Relaxed structures: Mg2ZrN2

A uniaxial stress strained Mg2ZrN2 along [0001]. Positive strain is tensile. Indices refer to the conventional cell of the ordered crystal (P-3m1). The atoms and the rest of the lattice relaxed, so that the only stress is the imposed one.

Mg2ZrN2 (P-3m1), relaxed in rSCAN (VASP):
{"group": "P-3m1", "cell": {"a": 3.19, "c": 7.713}, "sites": [["Mg", "2d", "1/3", "2/3", 0.3275], ["N", "2d", "1/3", "2/3", 0.8345], ["Zr", "1a", 0, 0, 0]]}

Mg2ZrN2 (P-3m1), relaxed in HSE06 (our DFT code):
{"group": "P-3m1", "cell": {"a": 3.193, "c": 7.704}, "sites": [["Mg", "2d", "1/3", "2/3", 0.33], ["N", "2d", "1/3", "2/3", 0.8382], ["Zr", "1a", 0, 0, 0]]}

Mg2ZrN2 (P-3m1), -1% uniaxial strain along [0001], relaxed in r2SCAN (our DFT code):
{"group": "P-3m1", "cell": {"a": 3.199, "c": 7.653}, "sites": [["Mg", "2d", "1/3", "2/3", 0.3296], ["N", "2d", "1/3", "2/3", 0.8348], ["Zr", "1a", 0, 0, 0]]}

Mg2ZrN2 (P-3m1), -1% uniaxial strain along [0001], relaxed in PBEsol (our DFT code):
{"group": "P-3m1", "cell": {"a": 3.185, "c": 7.62}, "sites": [["Mg", "2d", "1/3", "2/3", 0.3283], ["N", "2d", "1/3", "2/3", 0.8336], ["Zr", "1a", 0, 0, 0]]}

Mg2ZrN2 (P-3m1), -1% uniaxial strain along [0001], relaxed in rSCAN (VASP):
{"group": "P-3m1", "cell": {"a": 3.193, "c": 7.636}, "sites": [["Mg", "2d", "1/3", "2/3", 0.329], ["N", "2d", "1/3", "2/3", 0.8338], ["Zr", "1a", 0, 0, 0]]}

Mg2ZrN2 (P-3m1), -1% uniaxial strain along [0001], relaxed in HSE06 (our DFT code):
{"group": "P-3m1", "cell": {"a": 3.195, "c": 7.626}, "sites": [["Mg", "2d", "1/3", "2/3", 0.3313], ["N", "2d", "1/3", "2/3", 0.8374], ["Zr", "1a", 0, 0, 0]]}

Mg2ZrN2 (P-3m1), -2% uniaxial strain along [0001], relaxed in r2SCAN (our DFT code):
{"group": "P-3m1", "cell": {"a": 3.202, "c": 7.576}, "sites": [["Mg", "2d", "1/3", "2/3", 0.331], ["N", "2d", "1/3", "2/3", 0.834], ["Zr", "1a", 0, 0, 0]]}

Mg2ZrN2 (P-3m1), -2% uniaxial strain along [0001], relaxed in PBEsol (our DFT code):
{"group": "P-3m1", "cell": {"a": 3.188, "c": 7.543}, "sites": [["Mg", "2d", "1/3", "2/3", 0.3297], ["N", "2d", "1/3", "2/3", 0.8328], ["Zr", "1a", 0, 0, 0]]}

Mg2ZrN2 (P-3m1), -2% uniaxial strain along [0001], relaxed in rSCAN (VASP):
{"group": "P-3m1", "cell": {"a": 3.196, "c": 7.559}, "sites": [["Mg", "2d", "1/3", "2/3", 0.3304], ["N", "2d", "1/3", "2/3", 0.833], ["Zr", "1a", 0, 0, 0]]}

Mg2ZrN2 (P-3m1), -2% uniaxial strain along [0001], relaxed in HSE06 (our DFT code):
{"group": "P-3m1", "cell": {"a": 3.198, "c": 7.549}, "sites": [["Mg", "2d", "1/3", "2/3", 0.3326], ["N", "2d", "1/3", "2/3", 0.8366], ["Zr", "1a", 0, 0, 0]]}

Mg2ZrN2 (P-3m1), -3% uniaxial strain along [0001], relaxed in r2SCAN (our DFT code):
{"group": "P-3m1", "cell": {"a": 3.205, "c": 7.499}, "sites": [["Mg", "2d", "1/3", "2/3", 0.3322], ["N", "2d", "1/3", "2/3", 0.8332], ["Zr", "1a", 0, 0, 0]]}

Mg2ZrN2 (P-3m1), -3% uniaxial strain along [0001], relaxed in PBEsol (our DFT code):
{"group": "P-3m1", "cell": {"a": 3.191, "c": 7.466}, "sites": [["Mg", "2d", "1/3", "2/3", 0.331], ["N", "2d", "1/3", "2/3", 0.832], ["Zr", "1a", 0, 0, 0]]}

Mg2ZrN2 (P-3m1), -3% uniaxial strain along [0001], relaxed in rSCAN (VASP):
{"group": "P-3m1", "cell": {"a": 3.199, "c": 7.482}, "sites": [["Mg", "2d", "1/3", "2/3", 0.3318], ["N", "2d", "1/3", "2/3", 0.8322], ["Zr", "1a", 0, 0, 0]]}

Mg2ZrN2 (P-3m1), -3% uniaxial strain along [0001], relaxed in HSE06 (our DFT code):
{"group": "P-3m1", "cell": {"a": 3.201, "c": 7.472}, "sites": [["Mg", "2d", "1/3", "2/3", 0.3338], ["N", "2d", "1/3", "2/3", 0.8358], ["Zr", "1a", 0, 0, 0]]}

Mg2ZrN2 (P-3m1), -3% uniaxial strain along [0001], other dimensions held, relaxed in r2SCAN (our DFT code):
{"group": "P-3m1", "cell": {"a": 3.197, "c": 7.499}, "sites": [["Mg", "2d", "1/3", "2/3", 0.3323], ["N", "2d", "1/3", "2/3", 0.8328], ["Zr", "1a", 0, 0, 0]]}

Mg2ZrN2 (P-3m1), -3% uniaxial strain along [0001], other dimensions held, relaxed in PBEsol (our DFT code):
{"group": "P-3m1", "cell": {"a": 3.182, "c": 7.466}, "sites": [["Mg", "2d", "1/3", "2/3", 0.3312], ["N", "2d", "1/3", "2/3", 0.8316], ["Zr", "1a", 0, 0, 0]]}

Mg2ZrN2 (P-3m1), -3% uniaxial strain along [0001], other dimensions held, relaxed in rSCAN (VASP):
{"group": "P-3m1", "cell": {"a": 3.19, "c": 7.482}, "sites": [["Mg", "2d", "1/3", "2/3", 0.3319], ["N", "2d", "1/3", "2/3", 0.8318], ["Zr", "1a", 0, 0, 0]]}

Mg2ZrN2 (P-3m1), -3% uniaxial strain along [0001], other dimensions held, relaxed in HSE06 (our DFT code):
{"group": "P-3m1", "cell": {"a": 3.193, "c": 7.472}, "sites": [["Mg", "2d", "1/3", "2/3", 0.3339], ["N", "2d", "1/3", "2/3", 0.8354], ["Zr", "1a", 0, 0, 0]]}
